Relaxed structures: Zr3Ir2RhAl3

In Zr3Ir2RhAl3, every Al atom was replaced by Ga or In. Each began in the structure of Zr3Ir2RhAl3, and the atoms and the lattice relaxed within its symmetry.

Zr3Ir2RhAl3 (P-62m), relaxed in r2SCAN (our DFT code):
{"group": "P-62m", "cell": {"a": 7.179, "c": 3.478}, "sites": [["Al", "3g", 0, 0.2561, 0.5], ["Ir", "2d", "1/3", "2/3", 0.5], ["Rh", "1a", 0, 0, 0], ["Zr", "3f", 0, 0.5927, 0]]}

Zr3Ir2RhAl3 (P-62m), relaxed in PBEsol (our DFT code):
{"group": "P-62m", "cell": {"a": 7.153, "c": 3.441}, "sites": [["Al", "3g", 0, 0.2581, 0.5], ["Ir", "2d", "1/3", "2/3", 0.5], ["Rh", "1a", 0, 0, 0], ["Zr", "3f", 0, 0.5945, 0]]}

Zr3Ir2RhAl3 (P-62m), relaxed in OFR2 (VASP):
{"group": "P-62m", "cell": {"a": 7.148, "c": 3.461}, "sites": [["Al", "3g", 0, 0.2576, 0.5], ["Ir", "2d", "1/3", "2/3", 0.5], ["Rh", "1a", 0, 0, 0], ["Zr", "3f", 0, 0.5942, 0]]}

Zr3Ir2RhAl3 (P-62m), relaxed in r2SCAN+SOC (our DFT code):
{"group": "P-62m", "cell": {"a": 7.163, "c": 3.492}, "sites": [["Al", "3g", 0, 0.256, 0.5], ["Ir", "2d", "1/3", "2/3", 0.5], ["Rh", "1a", 0, 0, 0], ["Zr", "3f", 0, 0.5926, 0]]}

Zr3Ir2RhAl3 (P-62m), relaxed in HSE06 (our DFT code):
{"group": "P-62m", "cell": {"a": 7.192, "c": 3.435}, "sites": [["Al", "3g", 0, 0.2569, 0.5], ["Ir", "2d", "1/3", "2/3", 0.5], ["Rh", "1a", 0, 0, 0], ["Zr", "3f", 0, 0.5927, 0]]}

Zr3Ir2RhGa3 (P-62m), relaxed in PBEsol (our DFT code):
{"group": "P-62m", "cell": {"a": 7.177, "c": 3.375}, "sites": [["Ga", "3g", 0, 0.267, 0.5], ["Ir", "2d", "1/3", "2/3", 0.5], ["Rh", "1a", 0, 0, 0], ["Zr", "3f", 0, 0.6018, 0]]}

Zr3Ir2RhGa3 (P-62m), relaxed in OFR2 (VASP):
{"group": "P-62m", "cell": {"a": 7.171, "c": 3.396}, "sites": [["Ga", "3g", 0, 0.267, 0.5], ["Ir", "2d", "1/3", "2/3", 0.5], ["Rh", "1a", 0, 0, 0], ["Zr", "3f", 0, 0.6018, 0]]}

Zr3Ir2RhGa3 (P-62m), relaxed in r2SCAN+SOC (our DFT code):
{"group": "P-62m", "cell": {"a": 7.208, "c": 3.412}, "sites": [["Ga", "3g", 0, 0.2664, 0.5], ["Ir", "2d", "1/3", "2/3", 0.5], ["Rh", "1a", 0, 0, 0], ["Zr", "3f", 0, 0.6011, 0]]}

Zr3Ir2RhGa3 (P-62m), relaxed in HSE06 (our DFT code):
{"group": "P-62m", "cell": {"a": 7.222, "c": 3.377}, "sites": [["Ga", "3g", 0, 0.266, 0.5], ["Ir", "2d", "1/3", "2/3", 0.5], ["Rh", "1a", 0, 0, 0], ["Zr", "3f", 0, 0.6004, 0]]}

Zr3Ir2RhIn3 (P-62m), relaxed in PBEsol (our DFT code):
{"group": "P-62m", "cell": {"a": 7.648, "c": 3.263}, "sites": [["In", "3g", 0, 0.2762, 0.5], ["Ir", "2d", "1/3", "2/3", 0.5], ["Rh", "1a", 0, 0, 0], ["Zr", "3f", 0, 0.6071, 0]]}

Zr3Ir2RhIn3 (P-62m), relaxed in OFR2 (VASP):
{"group": "P-62m", "cell": {"a": 7.643, "c": 3.29}, "sites": [["In", "3g", 0, 0.2752, 0.5], ["Ir", "2d", "1/3", "2/3", 0.5], ["Rh", "1a", 0, 0, 0], ["Zr", "3f", 0, 0.6061, 0]]}

Zr3Ir2RhIn3 (P-62m), relaxed in r2SCAN+SOC (our DFT code):
{"group": "P-62m", "cell": {"a": 7.69, "c": 3.302}, "sites": [["In", "3g", 0, 0.2748, 0.5], ["Ir", "2d", "1/3", "2/3", 0.5], ["Rh", "1a", 0, 0, 0], ["Zr", "3f", 0, 0.6058, 0]]}

Zr3Ir2RhIn3 (P-62m), relaxed in HSE06 (our DFT code):
{"group": "P-62m", "cell": {"a": 7.715, "c": 3.241}, "sites": [["In", "3g", 0, 0.2768, 0.5], ["Ir", "2d", "1/3", "2/3", 0.5], ["Rh", "1a", 0, 0, 0], ["Zr", "3f", 0, 0.6075, 0]]}

Zr3Ir2RhIn3 (P-62m), held on the lattice of Zr3Ir2RhAl3, relaxed in r2SCAN (our DFT code):
{"group": "P-62m", "cell": {"a": 7.179, "c": 3.478}, "sites": [["In", "3g", 0, 0.2647, 0.5], ["Ir", "2d", "1/3", "2/3", 0.5], ["Rh", "1a", 0, 0, 0], ["Zr", "3f", 0, 0.5968, 0]]}

Zr3Ir2RhIn3 (P-62m), held on the lattice of Zr3Ir2RhAl3, relaxed in PBEsol (our DFT code):
{"group": "P-62m", "cell": {"a": 7.153, "c": 3.441}, "sites": [["In", "3g", 0, 0.2661, 0.5], ["Ir", "2d", "1/3", "2/3", 0.5], ["Rh", "1a", 0, 0, 0], ["Zr", "3f", 0, 0.5984, 0]]}

Zr3Ir2RhIn3 (P-62m), held on the lattice of Zr3Ir2RhAl3, relaxed in OFR2 (VASP):
{"group": "P-62m", "cell": {"a": 7.148, "c": 3.462}, "sites": [["In", "3g", 0, 0.2654, 0.5], ["Ir", "2d", "1/3", "2/3", 0.5], ["Rh", "1a", 0, 0, 0], ["Zr", "3f", 0, 0.5977, 0]]}

Zr3Ir2RhIn3 (P-62m), held on the lattice of Zr3Ir2RhAl3, relaxed in r2SCAN+SOC (our DFT code):
{"group": "P-62m", "cell": {"a": 7.163, "c": 3.491}, "sites": [["In", "3g", 0, 0.2644, 0.5], ["Ir", "2d", "1/3", "2/3", 0.5], ["Rh", "1a", 0, 0, 0], ["Zr", "3f", 0, 0.5965, 0]]}

Zr3Ir2RhIn3 (P-62m), held on the lattice of Zr3Ir2RhAl3, relaxed in HSE06 (our DFT code):
{"group": "P-62m", "cell": {"a": 7.192, "c": 3.435}, "sites": [["In", "3g", 0, 0.2655, 0.5], ["Ir", "2d", "1/3", "2/3", 0.5], ["Rh", "1a", 0, 0, 0], ["Zr", "3f", 0, 0.5972, 0]]}
